Relaxed structures: HgZnSe2

In HgZnSe2, every Zn atom was replaced by Mn or Cd. Each began in the structure of HgZnSe2, and the atoms and the lattice relaxed within its symmetry.

HgMnSe2 (P3m1), spin-polarized, relaxed in PBEsol (Quantum ESPRESSO):
{"group": "P3m1", "cell": {"a": 4.236, "c": 6.831}, "sites": [["Hg", "1c", "2/3", "1/3", 0.5064], ["Mn", "1b", "1/3", "2/3", 0.9928], ["Se", "1b", "1/3", "2/3", 0.3572], ["Se", "1c", "2/3", "1/3", 0.8936]]}
